Relaxed structures from a DFT study of Ru on Ti's site in SrTiO3 (Pm-3m)

They can include metastable forms and reference structures, such as a clean host or a free molecule. Learned potentials proposed many of the starting structures, and made any amorphous part.

A periodic cell (O36RuSr12Ti11, charge -2), relaxed in r2SCAN:
60
Lattice="3.9067 7.8133 3.9067 3.9067 3.9067 -7.8133 -3.9067 7.8133 -3.9067" pbc="T T T"
Sr 3.906 3.911 -7.812
O 1.964 9.745 -7.807
Sr 0.002 11.719 -7.824
Sr 3.902 11.728 -7.816
Sr 3.902 15.621 -7.816
O 1.937 13.67 -7.742
O -0.013 5.877 -5.854
O 3.834 5.855 -5.852
O 1.935 7.822 -5.855
O 5.862 7.885 -5.854
Ti 5.862 9.738 -5.856
O 0.011 9.775 -5.888
Ti 1.958 9.766 -5.865
O 3.899 9.789 -5.869
Ti 1.942 13.668 -5.894
O 3.908 13.668 -5.855
Ti 5.858 13.672 -5.86
O 5.852 15.611 -5.862
O 3.895 17.559 -5.863
Ti 1.987 5.862 -5.85
Ti -1.944 9.769 -5.827
O 1.94 11.71 -5.839
O 1.946 15.628 -5.837
O -1.938 9.768 -3.978
O 1.954 1.967 -3.918
O 1.93 5.873 -3.895
Sr -0.009 7.814 -3.906
Sr 3.915 7.812 -3.909
O 1.976 9.752 -3.918
O 5.864 9.79 -3.896
Sr -0.001 11.719 -3.896
Sr 3.91 11.725 -3.904
O 1.953 13.658 -3.896
O 5.845 13.675 -3.91
Sr 3.9 15.619 -3.911
O 1.965 3.916 -1.975
Ti -1.957 5.891 -1.957
O -1.957 7.744 -1.962
O 1.969 7.804 -1.959
O 3.918 9.747 -1.957
Ru -1.954 9.768 -1.953
O 0.072 9.77 -1.962
Ti 1.919 9.762 -1.965
O 1.982 11.721 -1.963
O 0.009 13.694 -1.951
Ti 1.963 13.672 -1.967
O 1.959 15.624 -1.975
O 0.006 5.835 -1.946
Ti 1.948 5.858 -1.947
O 3.895 5.851 -1.926
Ti 5.848 9.765 -1.942
O 5.83 11.717 -1.943
Sr 0.003 3.896 0.004
O 1.941 5.88 -0.005
Sr 3.91 7.819 0.004
O 1.965 9.765 0.003
Sr 3.903 11.71 -0.005
O 1.948 13.648 -0.012
O 3.902 9.773 1.947
O 1.959 7.829 1.954

A periodic cell (O36RuSr12Ti11, atomic moments summing to 1.9 μB), relaxed in r2SCAN:
60
Lattice="3.9067 7.8133 3.9067 3.9067 3.9067 -7.8133 -3.9067 7.8133 -3.9067" pbc="T T T"
O -0.001 9.763 -9.762
O 1.965 5.856 -7.809
O 1.963 9.743 -7.806
Sr 0 11.724 -7.798
Sr 3.902 11.726 -7.801
O 1.941 13.678 -7.772
Sr 3.902 15.621 -7.8
O 0.008 5.856 -5.86
Ti 1.93 5.86 -5.857
O 3.922 5.851 -5.852
O 1.968 7.806 -5.856
O 5.855 7.858 -5.857
Ti -1.952 9.767 -5.866
O 0.001 9.756 -5.875
Ti 1.953 9.766 -5.865
O 3.903 9.776 -5.854
Ti 5.856 9.763 -5.86
Ti 1.949 13.671 -5.854
O 3.906 13.671 -5.853
O 5.858 15.621 -5.859
O 1.96 3.91 -5.848
O 1.945 11.711 -5.839
O 1.953 15.638 -5.834
O 1.954 1.962 -3.904
O 1.957 5.873 -3.912
Sr -0.007 7.818 -3.922
Sr 3.91 7.808 -3.892
O -1.942 9.761 -3.949
O 1.948 9.753 -3.902
O 5.861 9.792 -3.896
Sr -0.003 11.715 -3.922
Sr 3.906 11.723 -3.91
O 1.951 13.663 -3.909
Sr 3.905 15.622 -3.91
O 1.959 3.915 -1.976
O 0.002 5.849 -1.96
Ti -1.952 5.862 -1.955
O -1.95 7.767 -1.954
O 1.937 7.819 -1.959
Ru -1.954 9.766 -1.954
O -0.017 9.775 -1.961
Ti 1.975 9.765 -1.957
O 3.898 9.77 -1.955
Ti 5.87 9.765 -1.958
O 1.946 11.716 -1.967
O -0.001 13.675 -1.958
O 1.952 15.614 -1.982
Ti 1.952 5.859 -1.949
O 3.904 5.87 -1.94
Ti 1.942 13.673 -1.949
Sr 0.006 3.9 -0.012
O 1.943 5.883 -0.008
Sr 3.906 7.816 0.002
O 1.941 9.769 -0.006
Sr 3.905 11.716 0.002
O 1.952 13.646 -0.011
Sr 0.006 15.631 -0.013
O 3.905 9.768 1.946
O 1.956 7.818 1.954
Ti 1.952 9.766 1.952

A periodic cell (O36RuSr12Ti11, charge +2, atomic moments summing to 1.8 μB), relaxed in r2SCAN:
60
Lattice="3.9067 7.8133 3.9067 3.9067 3.9067 -7.8133 -3.9067 7.8133 -3.9067" pbc="T T T"
O 1.953 7.821 -9.764
Ti 1.965 9.738 -9.753
O 0.004 9.766 -9.767
O 1.956 13.671 -7.874
O 1.966 5.856 -7.811
Sr 0 7.815 -7.807
O 1.945 9.766 -7.812
Sr -0.01 11.703 -7.799
Sr 3.915 11.699 -7.803
O 1.967 3.904 -5.86
O 0.005 5.856 -5.855
Ti 1.881 5.857 -5.859
O 3.964 5.855 -5.868
O 1.968 7.806 -5.862
O 5.85 7.797 -5.863
Ti -1.952 9.763 -5.933
Ti 1.949 9.766 -5.856
O 1.95 11.727 -5.871
O 0.013 13.681 -5.888
O 3.903 13.673 -5.88
Ti 5.858 13.672 -5.86
O 1.956 15.627 -5.878
O -1.958 7.811 -5.843
O -0.013 9.758 -5.832
O 3.903 9.772 -5.849
Ti 1.95 13.675 -5.788
Sr 0.004 3.908 -3.908
O 1.986 5.855 -3.919
Sr 0.012 7.798 -3.917
Sr 3.894 7.827 -3.899
O 1.92 9.771 -3.894
O 5.864 9.769 -3.912
Sr 0.005 11.733 -3.92
Sr 3.901 11.717 -3.907
O 1.952 13.68 -3.913
O 1.953 17.572 -3.902
O -1.958 9.765 -3.847
O 0.002 5.855 -1.966
Ti 1.955 5.859 -1.957
O 1.938 7.819 -1.953
Ru -1.954 9.768 -1.954
Ti 2.023 9.767 -1.955
O 3.901 9.769 -1.959
Ti 5.898 9.767 -1.994
O 1.94 11.721 -1.955
O -0.004 13.673 -1.954
O 0.003 1.953 -1.934
O 1.955 3.899 -1.943
O -1.945 7.829 -1.95
O -0.058 9.769 -1.945
Ti 1.913 13.672 -1.913
Sr -0.009 3.928 -0.009
O 1.961 5.859 -0.002
Sr 3.903 7.811 -0.008
O 1.94 9.771 -0.003
Sr 0.013 11.733 0.014
O 1.949 13.67 0.005
Ti 1.938 5.887 1.939
O 1.954 7.805 1.95
Sr 3.891 7.799 3.892

A periodic cell (O36RuSr12Ti11, charge +4), relaxed in r2SCAN:
60
Lattice="3.9067 7.8133 3.9067 3.9067 3.9067 -7.8133 -3.9067 7.8133 -3.9067" pbc="T T T"
O 1.957 7.823 -9.762
Ti 1.962 9.692 -9.756
O 0.017 9.793 -9.77
Ru 1.953 13.673 -9.766
O 1.959 13.664 -7.898
O 1.968 5.857 -7.814
Sr -0.001 7.814 -7.803
O 1.945 9.797 -7.82
Sr -0.036 11.692 -7.774
Sr 3.934 11.687 -7.783
Ti -1.96 9.755 -5.953
O 1.994 3.906 -5.883
Ti 1.86 5.849 -5.865
O 3.991 5.87 -5.87
O 1.971 7.804 -5.871
O 3.912 9.737 -5.852
Ti 1.948 9.766 -5.856
O 1.961 11.73 -5.878
O 0.018 13.687 -5.891
O 3.906 13.675 -5.876
Ti 5.858 13.671 -5.86
O 1.977 15.627 -5.902
O -1.978 7.812 -5.818
O -0.02 9.753 -5.829
Ti 1.957 13.684 -5.766
Sr 0.008 3.906 -3.906
O 1.986 5.846 -3.926
O -1.958 5.886 -3.89
Sr 0.039 7.786 -3.943
Sr 3.867 7.838 -3.871
O 5.863 9.739 -3.924
O 1.92 9.779 -3.888
Sr 0.035 11.747 -3.946
Sr 3.895 11.718 -3.908
O 1.948 13.691 -3.904
O 1.958 17.562 -3.909
O -1.961 9.776 -3.822
O -0.006 5.888 -1.963
Ti 1.956 5.859 -1.958
O -1.955 7.898 -1.956
O 3.908 9.783 -1.96
Ti 5.9 9.767 -1.996
O -1.953 11.633 -1.954
O -0.017 13.647 -1.951
O -0.001 1.951 -1.936
O 1.945 3.896 -1.936
O 1.935 7.823 -1.945
O -0.086 9.757 -1.947
Ti 2.044 9.777 -1.948
O 1.912 11.72 -1.931
Ti 1.911 13.672 -1.91
O 3.904 13.656 -1.948
Sr -0.03 3.939 -0.032
O 1.961 5.829 0.006
Sr 3.904 7.812 -0.01
O 1.938 9.769 -0.001
Sr 0.035 11.744 0.036
Ti 1.942 5.93 1.943
O 1.949 7.8 1.948
Sr 3.87 7.787 3.871

A periodic cell (O36RuSr12Ti11, charge -1, atomic moments summing to 0.9 μB), relaxed in r2SCAN:
60
Lattice="3.9067 7.8133 3.9067 3.9067 3.9067 -7.8133 -3.9067 7.8133 -3.9067" pbc="T T T"
O -0.001 9.766 -9.765
O 1.968 9.752 -7.811
Sr -0.006 11.719 -7.801
Sr 3.9 11.73 -7.805
Sr 3.9 15.619 -7.809
O 1.931 13.668 -7.739
O -0.007 5.869 -5.857
Ti 1.972 5.859 -5.852
O 1.954 7.812 -5.86
O 5.857 7.849 -5.856
Ti 5.863 9.75 -5.856
O 0.013 9.764 -5.895
Ti 1.958 9.764 -5.865
O 3.909 9.773 -5.865
Ti 1.944 13.671 -5.883
O 5.853 15.622 -5.864
O 3.862 5.852 -5.848
Ti -1.946 9.768 -5.838
O 1.947 11.709 -5.833
O 3.911 13.669 -5.849
O 1.954 15.632 -5.838
O -1.933 9.771 -3.981
O 1.953 1.965 -3.917
O 1.929 5.876 -3.899
Sr 0 7.817 -3.923
Sr 3.906 7.808 -3.891
O 1.976 9.75 -3.915
O 5.864 9.784 -3.9
Sr 0.005 11.719 -3.92
Sr 3.91 11.722 -3.906
O 1.952 13.661 -3.897
O 5.849 13.673 -3.909
Sr 3.905 15.621 -3.912
O 1.959 3.917 -1.981
Ti -1.958 5.876 -1.958
O -1.952 7.777 -1.959
O 1.952 7.813 -1.954
Ru -1.954 9.766 -1.954
O 0.043 9.774 -1.966
Ti 1.933 9.765 -1.962
O 3.912 9.757 -1.956
O 1.966 11.717 -1.961
O 0 13.673 -1.956
Ti 1.962 13.674 -1.964
O 1.952 15.62 -1.976
O -0.003 5.853 -1.949
Ti 1.947 5.861 -1.948
O 3.893 5.862 -1.918
Ti 5.849 9.764 -1.943
O 5.846 11.722 -1.946
Sr 0.004 0.007 -0.006
Sr 0.004 3.895 -0.009
O 1.937 5.873 -0.003
Sr 3.907 7.818 0.006
O 1.962 9.766 0.002
Sr 3.903 11.717 -0.001
O 1.947 13.655 -0.007
O 3.901 9.771 1.941
O 1.958 7.817 1.955
Ti 1.953 9.766 1.953

A periodic cell (O36RuSr12Ti11, charge +1, atomic moments summing to 2.8 μB), relaxed in r2SCAN:
60
Lattice="3.9067 7.8133 3.9067 3.9067 3.9067 -7.8133 -3.9067 7.8133 -3.9067" pbc="T T T"
O 1.951 7.816 -9.765
O 0.005 9.772 -9.768
O 1.957 5.859 -7.815
Sr 3.897 7.821 -7.82
O 1.953 9.771 -7.816
Sr -0.01 11.714 -7.805
O 1.948 13.673 -7.823
O 1.959 3.904 -5.862
O 0.001 5.861 -5.855
Ti 1.908 5.858 -5.862
O 3.918 5.853 -5.861
O -1.959 7.811 -5.851
O 1.962 7.809 -5.863
O 5.853 7.802 -5.861
Ti -1.957 9.764 -5.902
O -0.004 9.76 -5.859
Ti 1.95 9.767 -5.86
O 3.907 9.768 -5.855
Ti 5.85 9.798 -5.867
O 1.951 11.724 -5.863
O 3.907 13.669 -5.864
O 1.958 15.628 -5.869
Ti 1.954 13.674 -5.82
O -1.958 5.862 -3.902
O 1.961 5.86 -3.91
Sr 0.008 7.807 -3.914
Sr 3.898 7.818 -3.899
O -1.95 9.766 -3.898
O 1.945 9.766 -3.904
O 5.864 9.763 -3.912
Sr 0.009 11.725 -3.915
Sr 3.904 11.722 -3.902
Sr 7.801 11.721 -3.916
O 1.952 13.676 -3.906
Sr 3.9 15.623 -3.904
O 1.954 17.576 -3.908
O 1.955 3.901 -1.951
O -0.002 5.857 -1.959
Ti 1.954 5.859 -1.954
O 3.909 5.865 -1.954
O -1.948 7.823 -1.954
O 1.944 7.817 -1.95
Ru -1.954 9.766 -1.953
O -0.012 9.773 -1.953
Ti 1.997 9.767 -1.952
O 3.904 9.764 -1.958
Ti 5.88 9.765 -1.972
O 1.948 11.722 -1.951
O -0.006 13.667 -1.954
O -0.002 1.957 -1.95
Ti -1.945 5.828 -1.947
Ti 1.931 13.673 -1.935
O 1.952 5.854 0.002
Sr 0.006 7.804 0.005
Sr 3.912 7.816 -0.002
O 1.948 9.767 0.001
Sr 0.009 11.718 0.008
Sr 3.909 11.716 -0.005
O 1.954 7.809 1.95
Ti 1.953 9.766 1.953

A periodic cell (O36RuSr12Ti11, charge +3, atomic moments summing to 0.9 μB), relaxed in r2SCAN:
60
Lattice="3.9067 7.8133 3.9067 3.9067 3.9067 -7.8133 -3.9067 7.8133 -3.9067" pbc="T T T"
Ti 1.965 9.71 -9.753
O 0.014 9.789 -9.78
O 1.959 13.675 -7.876
O 1.974 5.852 -7.821
O 1.943 9.779 -7.822
Sr -0.023 11.697 -7.782
Sr 3.917 11.693 -7.794
Sr 3.925 15.645 -7.785
O 1.998 3.914 -5.875
Ti 1.858 5.85 -5.862
O 3.999 5.872 -5.878
O 1.981 7.798 -5.88
O 3.91 9.747 -5.859
Ti -1.96 9.762 -5.929
Ti 1.944 9.759 -5.857
Ti 5.843 9.821 -5.87
O 1.952 11.72 -5.875
O 3.903 13.67 -5.878
Ti 5.856 13.671 -5.862
O 1.973 15.635 -5.883
O -0.019 9.745 -5.842
Ti 1.956 13.676 -5.787
Sr 0.01 3.906 -3.9
O 1.988 5.861 -3.934
Sr 0.018 7.793 -3.932
Sr 3.885 7.833 -3.884
O -1.968 9.764 -3.864
O 1.917 9.763 -3.9
O 5.859 9.76 -3.921
Sr 0.018 11.741 -3.943
Sr 3.894 11.718 -3.914
O 1.947 13.676 -3.919
Sr 3.9 15.625 -3.901
O 1.957 17.575 -3.911
O -1.956 3.916 -1.956
O 1.948 3.904 -1.961
O -0.01 5.879 -1.976
Ti 1.96 5.867 -1.956
O 3.919 5.88 -1.988
O 1.921 7.827 -1.958
O -1.956 7.865 -1.962
Ru -1.955 9.764 -1.96
O -0.098 9.755 -1.959
Ti 2.045 9.775 -1.955
O 3.904 9.784 -1.965
Ti 5.906 9.766 -1.985
O -1.959 11.664 -1.967
O 1.902 11.71 -1.965
O -0.02 13.648 -1.96
O 3.904 13.654 -1.956
O 1.927 15.617 -1.953
Ti 1.903 13.672 -1.912
Sr -0.017 3.931 -0.029
O 1.956 5.847 -0.012
Sr 3.909 7.811 -0.007
O 1.924 9.773 -0.012
O 1.946 13.676 -0.005
O 1.951 7.801 1.937
O 3.905 9.767 1.952
Sr 3.882 7.794 3.877

A periodic cell (O36RuSr12Ti11, charge -1, atomic moments summing to 1 μB), relaxed in r2SCAN:
60
Lattice="3.9067 7.8133 3.9067 3.9067 3.9067 -7.8133 -3.9067 7.8133 -3.9067" pbc="T T T"
O 1.941 7.8 -9.675
O -0.009 9.756 -9.629
O 2.107 9.839 -7.808
Sr -0.006 11.721 -7.829
O 1.795 13.591 -7.779
Sr 3.897 15.622 -7.812
O 3.864 5.848 -6.024
O 1.948 7.823 -5.957
O -0.001 9.768 -6.025
O 3.903 13.661 -6.017
Ti 1.964 5.866 -5.866
Ti -1.946 9.783 -5.86
Ti 1.96 9.772 -5.877
Ti 1.941 13.671 -5.88
O 1.955 15.635 -5.945
O 1.925 3.905 -5.759
O -1.955 7.812 -5.791
O 5.851 7.893 -5.774
O 1.93 11.719 -5.754
O -0.001 5.879 -5.714
O 3.894 9.804 -5.721
O 0.001 13.681 -5.71
O -1.796 9.854 -3.957
O 2.1 5.961 -3.918
Sr -0.006 7.819 -3.916
Sr 3.911 7.819 -3.914
O 1.806 9.67 -3.913
O 6.006 9.884 -3.908
Sr 0.002 11.728 -3.909
Sr 3.906 11.724 -3.909
O 5.709 13.582 -3.913
O 2.102 13.762 -3.916
Sr 3.906 15.63 -3.917
O 1.975 3.916 -2.074
O 0.012 5.83 -2.112
O -1.948 7.737 -2.057
O 3.909 9.752 -2.114
O 1.982 11.729 -2.073
O 0.01 13.688 -2.109
Ti -1.961 5.886 -1.973
Ti 1.944 5.871 -1.954
Ru -1.952 9.768 -1.96
Ti 1.941 9.778 -1.968
Ti 5.854 9.77 -1.957
Ti 1.957 13.685 -1.969
O 1.959 7.811 -1.873
O 0.005 1.969 -1.815
O 0.043 9.785 -1.806
Sr 0.006 0.013 -0.018
Sr -0.007 3.905 -0.009
O 1.798 5.794 -0.021
Sr 0.004 7.823 -0.012
Sr 3.903 7.82 -0.008
O 5.713 9.685 -0.01
O 2.105 9.864 -0.01
Sr 3.906 11.725 -0.013
O 1.808 13.562 -0.018
O 1.966 7.832 1.845
Ti 1.95 9.772 1.944
Ti 1.959 5.839 1.956

A periodic cell (O36RuSr12Ti11, charge -2), relaxed in r2SCAN:
60
Lattice="3.9067 7.8133 3.9067 3.9067 3.9067 -7.8133 -3.9067 7.8133 -3.9067" pbc="T T T"
Ru 1.938 13.673 -9.773
O -0.023 9.825 -9.628
Sr 3.893 7.805 -7.813
O 2.104 9.843 -7.812
Sr -0.006 11.721 -7.836
Sr 3.88 15.617 -7.814
O 1.791 13.589 -7.745
O 3.816 5.785 -5.993
O 2.004 7.822 -5.962
O -0.006 9.698 -6.042
O 3.897 13.588 -6.007
Ti 1.972 5.858 -5.862
Ti 5.855 9.738 -5.857
Ti 1.948 9.766 -5.872
Ti 1.927 13.665 -5.898
Ti 5.853 13.672 -5.864
O 2.015 15.63 -5.943
O 5.779 7.888 -5.777
Ti -1.943 9.781 -5.835
O 1.848 11.711 -5.757
O 5.758 15.61 -5.772
O -0.029 5.953 -5.706
O 3.888 9.866 -5.728
O -1.814 9.853 -3.989
O 2.063 5.967 -3.903
Sr -0.017 7.821 -3.906
Sr 3.903 7.806 -3.92
O 1.817 9.661 -3.93
O 5.999 9.884 -3.909
Sr -0.008 11.722 -3.896
Sr 3.894 11.725 -3.906
O 5.691 13.576 -3.917
O 2.093 13.755 -3.901
Sr 3.895 15.619 -3.919
O 2.031 3.917 -2.077
O -0.004 5.764 -2.102
O -1.897 7.739 -2.054
O 3.909 9.676 -2.125
O 2.045 11.724 -2.067
O -0.001 13.616 -2.111
Ti -1.965 5.888 -1.966
Ti 1.941 5.867 -1.952
Ti 1.909 9.777 -1.96
Ti 1.955 13.684 -1.972
O 1.879 7.807 -1.872
Ti 5.835 9.764 -1.945
O 5.744 11.718 -1.855
O 1.861 15.625 -1.886
O -0.018 2.04 -1.821
O 3.885 5.93 -1.788
O 0.063 9.843 -1.836
Sr 0.004 0.01 -0.014
O 1.777 5.786 -0.018
Sr -0.009 7.825 -0.018
Sr 3.896 7.822 0.002
O 5.693 9.687 -0.022
O 2.098 9.865 -0.008
Sr 3.895 11.72 -0.011
O 1.789 13.56 -0.015
O 2.026 7.83 1.845

A periodic cell (O78RuSr26Ti25, charge -2), relaxed in r2SCAN:
130
Lattice="11.72 3.9067 0 0 11.72 -3.9067 3.9067 0 11.72" pbc="T T T"
O 1.951 7.8 -1.965
O 3.92 9.744 -1.958
O 7.817 9.746 -1.953
Ti 1.948 9.796 -1.955
Ti 5.855 9.769 -1.953
Ti 9.762 9.766 -1.954
O 1.952 11.661 -1.958
O 5.876 11.702 -1.958
O 7.827 13.66 -1.954
Ti 9.756 13.678 -1.954
O 11.712 13.653 -1.954
O 11.716 9.758 -1.949
O 9.761 11.71 -1.946
O 1.957 1.952 -0.061
Sr 0.006 0.009 0.007
Sr 3.899 3.901 0.009
Sr 7.816 3.908 0.007
O 1.948 5.874 -0.008
O 5.852 5.856 -0.003
O 9.747 5.861 -0.007
Sr 3.9 7.812 0.001
Sr 7.817 7.809 0.002
Sr 11.728 7.804 0.006
O 1.957 9.753 0.009
O 5.859 9.767 -0.005
O 9.768 9.767 0.005
Sr 3.899 11.728 -0.006
Sr 7.811 11.726 -0.004
Sr 11.725 11.722 0
O 9.775 13.679 0.003
O 5.877 3.917 1.949
O 5.867 7.824 1.944
O 3.91 9.775 1.95
O 5.858 11.724 1.943
Ru 1.953 1.954 1.954
O 3.967 1.952 1.951
Ti 5.831 1.953 1.956
O 9.75 3.899 1.957
O 1.954 3.966 1.958
Ti 1.958 5.831 1.957
O 3.914 5.882 1.953
Ti 5.871 5.859 1.953
O 7.8 5.875 1.952
Ti 9.794 5.863 1.95
O 11.658 5.862 1.955
O 1.955 7.827 1.966
O 9.75 7.833 1.958
Ti 1.955 9.756 1.95
Ti 5.866 9.767 1.953
O 7.81 9.789 1.953
Ti 9.773 9.767 1.953
O 11.707 9.79 1.958
O 9.762 11.733 1.955
Ti 9.767 13.676 1.957
O 11.724 13.684 1.95
O 13.675 15.62 1.973
O 5.88 1.953 3.913
Sr 3.901 3.899 3.898
Sr 7.81 3.906 3.898
Sr 11.727 3.913 3.897
O 5.851 5.859 3.902
O 9.743 5.865 3.921
Sr 3.904 7.812 3.902
Sr 7.812 7.811 3.898
Sr 11.729 7.804 3.897
O 5.862 9.762 3.895
O 9.766 9.77 3.909
O 13.67 9.784 3.926
Sr 3.907 11.729 3.904
Sr 7.811 11.729 3.904
Sr 11.728 11.721 3.904
O 9.788 13.676 3.902
O 13.68 13.669 3.916
O 1.949 1.954 3.966
O 5.856 3.91 5.848
Ti 13.671 5.855 5.829
O 5.858 7.809 5.837
O 5.865 11.706 5.836
O 3.915 1.958 5.874
Ti 5.856 1.954 5.869
O 7.822 1.963 5.865
O 9.766 3.913 5.859
O 3.902 5.859 5.861
Ti 5.859 5.864 5.86
O 7.801 5.861 5.866
Ti 9.764 5.859 5.856
O 11.702 5.865 5.879
O 9.762 7.816 5.86
O 13.67 7.826 5.883
O 3.912 9.768 5.858
Ti 5.859 9.771 5.861
O 7.816 9.766 5.857
Ti 9.767 9.766 5.86
O 11.718 9.766 5.863
Ti 13.677 9.76 5.86
O 9.769 11.718 5.859
O 13.675 11.724 5.882
Ti 9.766 13.677 5.863
O 11.731 13.675 5.854
Ti 13.674 13.671 5.859
O 5.871 1.954 7.798
Sr 3.909 3.898 7.816
Sr 7.807 3.904 7.816
Sr 11.725 3.912 7.81
O 5.854 5.866 7.804
O 9.744 5.859 7.818
O 13.663 5.859 7.827
Sr 3.908 7.816 7.818
Sr 7.805 7.812 7.818
Sr 11.723 7.803 7.814
O 5.863 9.748 7.795
O 9.767 9.764 7.811
O 13.673 9.771 7.825
Sr 7.804 11.729 7.823
Sr 11.721 11.724 7.82
O 9.787 13.669 7.798
O 13.682 13.677 7.816
O 7.831 1.949 9.746
O 5.859 3.914 9.746
O 3.899 1.949 9.751
Ti 5.864 1.956 9.796
O 9.765 3.903 9.768
O 13.678 3.904 9.777
Ti 5.857 5.872 9.773
O 7.809 5.852 9.772
Ti 9.765 5.86 9.765
O 11.711 5.851 9.76
Ti 13.678 5.859 9.755
O 9.772 7.802 9.766
O 13.675 7.809 9.775

A periodic cell (O78RuSr26Ti25, atomic moments summing to 1.9 μB), relaxed in r2SCAN:
130
Lattice="11.72 3.9067 0 0 11.72 -3.9067 3.9067 0 11.72" pbc="T T T"
O 1.952 7.819 -1.966
O 5.867 7.813 -1.952
Ti 1.957 9.769 -1.955
O 3.909 9.76 -1.954
Ti 5.86 9.765 -1.954
O 7.812 9.772 -1.952
Ti 9.766 9.767 -1.957
O 11.718 9.77 -1.953
O 1.953 11.683 -1.955
O 5.848 11.724 -1.956
O 7.805 13.678 -1.953
Ti 9.784 13.672 -1.954
O 11.717 13.667 -1.954
O 9.759 11.725 -1.946
O 1.955 1.954 -0.037
O 5.846 1.952 0.003
Sr 3.905 3.913 -0.008
Sr 7.815 3.907 -0.01
O 1.952 5.88 -0.006
O 5.862 5.854 0.002
O 9.782 5.86 0.004
Sr 3.901 7.817 -0.001
Sr 7.812 7.818 -0.005
Sr 11.72 7.82 -0.007
O 1.952 9.748 0.007
O 5.859 9.768 -0.002
O 9.768 9.764 0.002
Sr 3.907 11.713 0.007
Sr 7.816 11.715 0.006
Sr 11.724 11.72 0.002
O 9.764 13.679 -0.001
O 5.868 7.808 1.945
O 5.863 11.719 1.949
Ru 1.954 1.954 1.954
O 3.884 1.957 1.952
Ti 5.893 1.952 1.953
O 1.953 3.945 1.955
O 5.852 3.904 1.95
O 9.776 3.908 1.957
Ti 1.946 5.86 1.955
O 3.908 5.867 1.953
Ti 5.842 5.861 1.953
O 7.823 5.856 1.953
Ti 9.737 5.859 1.953
O 11.744 5.856 1.956
O 1.952 7.809 1.967
O 9.78 7.809 1.956
Ti 1.952 9.764 1.953
O 3.908 9.762 1.954
Ti 5.861 9.764 1.957
O 7.815 9.76 1.952
Ti 9.768 9.767 1.955
O 11.717 9.774 1.954
O 9.76 11.721 1.954
Ti 9.767 13.674 1.955
O 11.717 13.672 1.951
O 13.674 15.617 1.974
O 1.953 1.953 3.944
O 5.847 1.952 3.903
Sr 3.908 3.91 3.914
Sr 7.812 3.906 3.917
Sr 11.721 3.901 3.917
O 5.863 5.853 3.899
O 9.781 5.86 3.904
Sr 3.902 7.817 3.909
Sr 7.809 7.818 3.91
Sr 11.72 7.818 3.915
O 5.861 9.758 3.899
O 9.768 9.764 3.907
O 13.672 9.78 3.918
Sr 3.906 11.717 3.907
Sr 7.81 11.719 3.907
Sr 11.723 11.721 3.91
O 9.767 13.675 3.906
O 13.668 13.663 3.915
O 5.861 7.81 5.839
O 5.861 11.714 5.837
O 3.908 1.95 5.868
Ti 5.858 1.952 5.864
O 7.813 1.956 5.854
O 5.859 3.906 5.853
O 9.768 3.907 5.86
O 3.908 5.86 5.857
Ti 5.86 5.865 5.861
O 7.816 5.858 5.85
Ti 9.768 5.86 5.863
O 11.719 5.859 5.869
Ti 13.674 5.858 5.857
O 9.767 7.812 5.86
O 13.675 7.819 5.884
O 3.906 9.767 5.862
Ti 5.86 9.771 5.862
O 7.815 9.765 5.859
Ti 9.767 9.765 5.86
O 11.718 9.766 5.862
Ti 13.675 9.761 5.858
O 9.765 11.721 5.86
O 13.672 11.723 5.881
Ti 9.762 13.675 5.858
O 11.717 13.677 5.869
Ti 13.673 13.67 5.858
O 5.864 1.954 7.81
Sr 3.91 3.909 7.813
Sr 7.808 3.91 7.813
Sr 11.723 3.906 7.814
O 5.866 5.872 7.805
O 9.764 5.859 7.815
O 13.671 5.858 7.817
Sr 3.91 7.81 7.81
Sr 7.809 7.812 7.813
Sr 11.724 7.812 7.814
O 5.859 9.753 7.802
O 9.765 9.768 7.813
O 13.673 9.775 7.821
Sr 3.907 11.717 7.804
Sr 7.813 11.715 7.806
Sr 11.725 11.714 7.807
O 13.67 13.681 7.82
O 5.859 3.918 9.746
O 3.906 1.955 9.758
Ti 5.861 1.956 9.77
O 7.815 1.955 9.758
O 9.764 3.907 9.769
O 13.675 3.907 9.772
Ti 5.86 5.865 9.77
O 7.815 5.864 9.772
Ti 9.765 5.861 9.768
O 11.72 5.857 9.775
Ti 13.677 5.859 9.762
O 13.671 7.814 9.771
